Relaxed structures: InGa5Te3Se3

A uniaxial stress strained InGa5Te3Se3 along [010]. Positive strain is tensile. Indices refer to the conventional cell of the ordered crystal (Cm). The atoms and the rest of the lattice relaxed, so that the only stress is the imposed one.

InGa5Te3Se3 (Cm), relaxed in r2SCAN+D3(BJ):
{"group": "Cm", "cell": {"a": 17.18, "b": 3.966, "c": 10.359, "beta": 103.96}, "sites": [["Ga", "2a", 0.0769, 0.5, 0.0935], ["Ga", "2a", 0.1363, 0, 0.4127], ["Ga", "2a", 0.2442, 0, 0.3009], ["Ga", "2a", 0.2525, 0.5, 0.6969], ["Ga", "2a", 0.3608, 0.5, 0.5842], ["In", "2a", 0.4407, 0, 0.9157], ["Se", "2a", 0.0514, 0.5, 0.3197], ["Se", "2a", 0.1619, 0, 0.0696], ["Se", "2a", 0.4488, 0, 0.6616], ["Te", "2a", 0.1478, 0, 0.6708], ["Te", "2a", 0.331, 0.5, 0.9503], ["Te", "2a", 0.3477, 0.5, 0.3242]]}

InGa5Te3Se3 (Cm), relaxed in HSE06+D3(BJ):
{"group": "Cm", "cell": {"a": 16.596, "b": 3.93, "c": 10.043, "beta": 101.22}, "sites": [["Ga", "2a", 0.0772, 0.5, 0.0938], ["Ga", "2a", 0.1342, 0, 0.4185], ["Ga", "2a", 0.247, 0, 0.2988], ["Ga", "2a", 0.2492, 0.5, 0.6993], ["Ga", "2a", 0.3621, 0.5, 0.5791], ["In", "2a", 0.4415, 0, 0.9141], ["Se", "2a", 0.0483, 0.5, 0.3264], ["Se", "2a", 0.1649, 0, 0.0663], ["Se", "2a", 0.4516, 0, 0.6544], ["Te", "2a", 0.1425, 0, 0.6814], ["Te", "2a", 0.3286, 0.5, 0.9526], ["Te", "2a", 0.3529, 0.5, 0.3153]]}

InGa5Te3Se3 (Cm), -2% uniaxial strain along [010], relaxed in r2SCAN+D3(BJ):
{"group": "Cm", "cell": {"a": 17.362, "b": 3.887, "c": 10.357, "beta": 103.88}, "sites": [["Ga", "2a", 0.0763, 0.5, 0.0931], ["Ga", "2a", 0.1357, 0, 0.4126], ["Ga", "2a", 0.2429, 0, 0.3016], ["Ga", "2a", 0.2539, 0.5, 0.6967], ["Ga", "2a", 0.3613, 0.5, 0.5842], ["In", "2a", 0.4414, 0, 0.9161], ["Se", "2a", 0.0502, 0.5, 0.3191], ["Se", "2a", 0.1618, 0, 0.0696], ["Se", "2a", 0.4499, 0, 0.6619], ["Te", "2a", 0.1488, 0, 0.6711], ["Te", "2a", 0.331, 0.5, 0.9502], ["Te", "2a", 0.3468, 0.5, 0.3237]]}

InGa5Te3Se3 (Cm), -2% uniaxial strain along [010], relaxed in rVV10:
{"group": "Cm", "cell": {"a": 17.222, "b": 3.989, "c": 10.365, "beta": 101.19}, "sites": [["Ga", "2a", 0.0761, 0.5, 0.0927], ["Ga", "2a", 0.1326, 0, 0.4159], ["Ga", "2a", 0.2438, 0, 0.2977], ["Ga", "2a", 0.2527, 0.5, 0.7009], ["Ga", "2a", 0.3639, 0.5, 0.5814], ["In", "2a", 0.442, 0, 0.9154], ["Se", "2a", 0.0459, 0.5, 0.3246], ["Se", "2a", 0.1643, 0, 0.0645], ["Se", "2a", 0.4541, 0, 0.6564], ["Te", "2a", 0.1455, 0, 0.6793], ["Te", "2a", 0.3292, 0.5, 0.9546], ["Te", "2a", 0.35, 0.5, 0.3166]]}

InGa5Te3Se3 (Cm), -2% uniaxial strain along [010], relaxed in HSE06+D3(BJ):
{"group": "Cm", "cell": {"a": 16.789, "b": 3.851, "c": 10.044, "beta": 101.19}, "sites": [["Ga", "2a", 0.0766, 0.5, 0.0935], ["Ga", "2a", 0.1336, 0, 0.4185], ["Ga", "2a", 0.2454, 0, 0.2995], ["Ga", "2a", 0.2509, 0.5, 0.6991], ["Ga", "2a", 0.3625, 0.5, 0.5791], ["In", "2a", 0.4423, 0, 0.9144], ["Se", "2a", 0.047, 0.5, 0.3257], ["Se", "2a", 0.1648, 0, 0.0662], ["Se", "2a", 0.4527, 0, 0.6547], ["Te", "2a", 0.1437, 0, 0.6817], ["Te", "2a", 0.3288, 0.5, 0.9526], ["Te", "2a", 0.3518, 0.5, 0.315]]}

InGa5Te3Se3 (Cm), -1% uniaxial strain along [010], relaxed in r2SCAN+D3(BJ):
{"group": "Cm", "cell": {"a": 17.27, "b": 3.927, "c": 10.358, "beta": 103.92}, "sites": [["Ga", "2a", 0.0766, 0.5, 0.0933], ["Ga", "2a", 0.136, 0, 0.4126], ["Ga", "2a", 0.2436, 0, 0.3012], ["Ga", "2a", 0.2532, 0.5, 0.6968], ["Ga", "2a", 0.3611, 0.5, 0.5842], ["In", "2a", 0.441, 0, 0.9159], ["Se", "2a", 0.0508, 0.5, 0.3194], ["Se", "2a", 0.1619, 0, 0.0696], ["Se", "2a", 0.4494, 0, 0.6618], ["Te", "2a", 0.1483, 0, 0.6709], ["Te", "2a", 0.331, 0.5, 0.9503], ["Te", "2a", 0.3473, 0.5, 0.324]]}

InGa5Te3Se3 (Cm), -1% uniaxial strain along [010], relaxed in rVV10:
{"group": "Cm", "cell": {"a": 17.12, "b": 4.029, "c": 10.363, "beta": 101.18}, "sites": [["Ga", "2a", 0.0764, 0.5, 0.093], ["Ga", "2a", 0.1327, 0, 0.4159], ["Ga", "2a", 0.2445, 0, 0.2972], ["Ga", "2a", 0.2519, 0.5, 0.701], ["Ga", "2a", 0.3638, 0.5, 0.5814], ["In", "2a", 0.4416, 0, 0.9152], ["Se", "2a", 0.0463, 0.5, 0.3249], ["Se", "2a", 0.1644, 0, 0.0645], ["Se", "2a", 0.4537, 0, 0.6562], ["Te", "2a", 0.1449, 0, 0.6792], ["Te", "2a", 0.3292, 0.5, 0.9546], ["Te", "2a", 0.3505, 0.5, 0.3168]]}

InGa5Te3Se3 (Cm), -1% uniaxial strain along [010], relaxed in HSE06+D3(BJ):
{"group": "Cm", "cell": {"a": 16.699, "b": 3.891, "c": 10.042, "beta": 101.21}, "sites": [["Ga", "2a", 0.0769, 0.5, 0.0937], ["Ga", "2a", 0.134, 0, 0.4186], ["Ga", "2a", 0.2461, 0, 0.2991], ["Ga", "2a", 0.2501, 0.5, 0.6992], ["Ga", "2a", 0.3623, 0.5, 0.579], ["In", "2a", 0.4419, 0, 0.9143], ["Se", "2a", 0.0477, 0.5, 0.3261], ["Se", "2a", 0.1648, 0, 0.0662], ["Se", "2a", 0.4521, 0, 0.6545], ["Te", "2a", 0.1431, 0, 0.6817], ["Te", "2a", 0.3287, 0.5, 0.9526], ["Te", "2a", 0.3522, 0.5, 0.315]]}

InGa5Te3Se3 (Cm), +1% uniaxial strain along [010], relaxed in r2SCAN+D3(BJ):
{"group": "Cm", "cell": {"a": 17.077, "b": 4.006, "c": 10.356, "beta": 103.98}, "sites": [["Ga", "2a", 0.0772, 0.5, 0.0937], ["Ga", "2a", 0.1366, 0, 0.4128], ["Ga", "2a", 0.245, 0, 0.3004], ["Ga", "2a", 0.2517, 0.5, 0.697], ["Ga", "2a", 0.3605, 0.5, 0.5841], ["In", "2a", 0.4402, 0, 0.9155], ["Se", "2a", 0.0521, 0.5, 0.3201], ["Se", "2a", 0.162, 0, 0.0696], ["Se", "2a", 0.4482, 0, 0.6614], ["Te", "2a", 0.1472, 0, 0.6707], ["Te", "2a", 0.3309, 0.5, 0.9504], ["Te", "2a", 0.3483, 0.5, 0.3243]]}

InGa5Te3Se3 (Cm), +1% uniaxial strain along [010], relaxed in rVV10:
{"group": "Cm", "cell": {"a": 16.91, "b": 4.111, "c": 10.36, "beta": 101.18}, "sites": [["Ga", "2a", 0.077, 0.5, 0.0935], ["Ga", "2a", 0.1331, 0, 0.416], ["Ga", "2a", 0.2459, 0, 0.2963], ["Ga", "2a", 0.2503, 0.5, 0.7014], ["Ga", "2a", 0.3635, 0.5, 0.5813], ["In", "2a", 0.4409, 0, 0.9147], ["Se", "2a", 0.0473, 0.5, 0.3256], ["Se", "2a", 0.1646, 0, 0.0644], ["Se", "2a", 0.4529, 0, 0.6559], ["Te", "2a", 0.1438, 0, 0.6792], ["Te", "2a", 0.329, 0.5, 0.9548], ["Te", "2a", 0.3516, 0.5, 0.317]]}

InGa5Te3Se3 (Cm), +1% uniaxial strain along [010], relaxed in HSE06+D3(BJ):
{"group": "Cm", "cell": {"a": 16.507, "b": 3.969, "c": 10.042, "beta": 101.27}, "sites": [["Ga", "2a", 0.0775, 0.5, 0.0941], ["Ga", "2a", 0.1346, 0, 0.4187], ["Ga", "2a", 0.2477, 0, 0.2983], ["Ga", "2a", 0.2484, 0.5, 0.6995], ["Ga", "2a", 0.3617, 0.5, 0.5789], ["In", "2a", 0.4412, 0, 0.9139], ["Se", "2a", 0.049, 0.5, 0.3268], ["Se", "2a", 0.165, 0, 0.0663], ["Se", "2a", 0.4509, 0, 0.6542], ["Te", "2a", 0.1419, 0, 0.6814], ["Te", "2a", 0.3287, 0.5, 0.9527], ["Te", "2a", 0.3533, 0.5, 0.3153]]}

InGa5Te3Se3 (Cm), +2% uniaxial strain along [010], relaxed in r2SCAN+D3(BJ):
{"group": "Cm", "cell": {"a": 16.982, "b": 4.046, "c": 10.358, "beta": 104.04}, "sites": [["Ga", "2a", 0.0775, 0.5, 0.094], ["Ga", "2a", 0.1369, 0, 0.4129], ["Ga", "2a", 0.2457, 0, 0.3], ["Ga", "2a", 0.2509, 0.5, 0.6971], ["Ga", "2a", 0.3602, 0.5, 0.584], ["In", "2a", 0.4399, 0, 0.9153], ["Se", "2a", 0.0528, 0.5, 0.3204], ["Se", "2a", 0.1621, 0, 0.0696], ["Se", "2a", 0.4476, 0, 0.6613], ["Te", "2a", 0.1466, 0, 0.6705], ["Te", "2a", 0.3309, 0.5, 0.9504], ["Te", "2a", 0.3488, 0.5, 0.3246]]}

InGa5Te3Se3 (Cm), +2% uniaxial strain along [010], relaxed in rVV10:
{"group": "Cm", "cell": {"a": 16.801, "b": 4.151, "c": 10.359, "beta": 101.19}, "sites": [["Ga", "2a", 0.0773, 0.5, 0.0938], ["Ga", "2a", 0.1334, 0, 0.416], ["Ga", "2a", 0.2467, 0, 0.2957], ["Ga", "2a", 0.2495, 0.5, 0.7016], ["Ga", "2a", 0.3633, 0.5, 0.5813], ["In", "2a", 0.4405, 0, 0.9145], ["Se", "2a", 0.0478, 0.5, 0.326], ["Se", "2a", 0.1647, 0, 0.0643], ["Se", "2a", 0.4524, 0, 0.6557], ["Te", "2a", 0.1431, 0, 0.6791], ["Te", "2a", 0.3289, 0.5, 0.9549], ["Te", "2a", 0.3522, 0.5, 0.3171]]}

InGa5Te3Se3 (Cm), +2% uniaxial strain along [010], relaxed in HSE06+D3(BJ):
{"group": "Cm", "cell": {"a": 16.407, "b": 4.009, "c": 10.041, "beta": 101.31}, "sites": [["Ga", "2a", 0.0779, 0.5, 0.0943], ["Ga", "2a", 0.135, 0, 0.4187], ["Ga", "2a", 0.2475, 0.5, 0.6996], ["Ga", "2a", 0.2485, 0, 0.2979], ["Ga", "2a", 0.3614, 0.5, 0.5789], ["In", "2a", 0.4408, 0, 0.9137], ["Se", "2a", 0.0498, 0.5, 0.3271], ["Se", "2a", 0.1651, 0, 0.0662], ["Se", "2a", 0.4502, 0, 0.654], ["Te", "2a", 0.1412, 0, 0.6812], ["Te", "2a", 0.3286, 0.5, 0.9527], ["Te", "2a", 0.3539, 0.5, 0.3156]]}

InGa5Te3Se3 (Cm), +2% uniaxial strain along [010], other dimensions held, relaxed in r2SCAN+D3(BJ):
{"group": "Cm", "cell": {"a": 17.176, "b": 4.046, "c": 10.357, "beta": 103.94}, "sites": [["Ga", "2a", 0.077, 0.5, 0.094], ["Ga", "2a", 0.1372, 0, 0.4131], ["Ga", "2a", 0.2444, 0, 0.2993], ["Ga", "2a", 0.2521, 0.5, 0.6977], ["Ga", "2a", 0.3601, 0.5, 0.5838], ["In", "2a", 0.4403, 0, 0.9155], ["Se", "2a", 0.0536, 0.5, 0.3214], ["Se", "2a", 0.161, 0, 0.0692], ["Se", "2a", 0.4468, 0, 0.6604], ["Te", "2a", 0.1487, 0, 0.6715], ["Te", "2a", 0.3321, 0.5, 0.9506], ["Te", "2a", 0.3466, 0.5, 0.3236]]}

InGa5Te3Se3 (Cm), +2% uniaxial strain along [010], other dimensions held, relaxed in rVV10:
{"group": "Cm", "cell": {"a": 17.015, "b": 4.151, "c": 10.362, "beta": 101.18}, "sites": [["Ga", "2a", 0.0769, 0.5, 0.0935], ["Ga", "2a", 0.1337, 0, 0.4158], ["Ga", "2a", 0.2455, 0, 0.2951], ["Ga", "2a", 0.2507, 0.5, 0.702], ["Ga", "2a", 0.3632, 0.5, 0.5816], ["In", "2a", 0.4407, 0, 0.915], ["Se", "2a", 0.0487, 0.5, 0.3264], ["Se", "2a", 0.1637, 0, 0.0638], ["Se", "2a", 0.4517, 0, 0.6554], ["Te", "2a", 0.1451, 0, 0.6795], ["Te", "2a", 0.33, 0.5, 0.9552], ["Te", "2a", 0.3502, 0.5, 0.3168]]}

InGa5Te3Se3 (Cm), +2% uniaxial strain along [010], other dimensions held, relaxed in HSE06+D3(BJ):
{"group": "Cm", "cell": {"a": 16.605, "b": 4.009, "c": 10.042, "beta": 101.23}, "sites": [["Ga", "2a", 0.0775, 0.5, 0.094], ["Ga", "2a", 0.1351, 0, 0.4185], ["Ga", "2a", 0.2473, 0, 0.2972], ["Ga", "2a", 0.2487, 0.5, 0.7], ["Ga", "2a", 0.3614, 0.5, 0.5792], ["In", "2a", 0.441, 0, 0.9142], ["Se", "2a", 0.0504, 0.5, 0.3276], ["Se", "2a", 0.1641, 0, 0.0658], ["Se", "2a", 0.4497, 0, 0.6537], ["Te", "2a", 0.1433, 0, 0.6817], ["Te", "2a", 0.3296, 0.5, 0.9529], ["Te", "2a", 0.3519, 0.5, 0.3151]]}
